Relaxed structures: Pb5STe4

In Pb5STe4, every Pb atom was replaced by Sn or Hg. Each began in the structure of Pb5STe4, and the atoms and the lattice relaxed within its symmetry.

Hg5STe4 (I4/mmm), held on the lattice of Pb5STe4, relaxed in PBE (VASP):
{"group": "I4/mmm", "cell": {"a": 4.583, "c": 32.269}, "sites": [["Hg", "2a", 0, 0, 0], ["Hg", "4e", 0, 0, 0.2109], ["Hg", "4e", 0, 0, 0.4172], ["S", "2b", 0, 0, 0.5], ["Te", "4e", 0, 0, 0.086], ["Te", "4e", 0, 0, 0.3039]]}
